Relaxed structures: Mg2Cd3Te5

In Mg2Cd3Te5, every Te atom was replaced by S or Se. Each began in the structure of Mg2Cd3Te5, and the atoms and the lattice relaxed within its symmetry.

Mg2Cd3Se5 (R3m), relaxed in r2SCAN:
{"group": "R3m", "cell": {"a": 4.287, "c": 52.409}, "sites": [["Cd", "3a", 0, 0, 0.2006], ["Cd", "3a", 0, 0, 0.7989], ["Cd", "3a", 0, 0, 0.9997], ["Mg", "3a", 0, 0, 0.4], ["Mg", "3a", 0, 0, 0.6008], ["Se", "3a", 0, 0, 0.15], ["Se", "3a", 0, 0, 0.3509], ["Se", "3a", 0, 0, 0.5517], ["Se", "3a", 0, 0, 0.7482], ["Se", "3a", 0, 0, 0.949]]}

Mg2Cd3Se5 (R3m), relaxed in PBEsol:
{"group": "R3m", "cell": {"a": 4.266, "c": 52.018}, "sites": [["Cd", "3a", 0, 0, 0.0003], ["Cd", "3a", 0, 0, 0.2009], ["Cd", "3a", 0, 0, 0.7995], ["Mg", "3a", 0, 0, 0.3992], ["Mg", "3a", 0, 0, 0.5999], ["Se", "3a", 0, 0, 0.0509], ["Se", "3a", 0, 0, 0.2515], ["Se", "3a", 0, 0, 0.4487], ["Se", "3a", 0, 0, 0.6493], ["Se", "3a", 0, 0, 0.85]]}
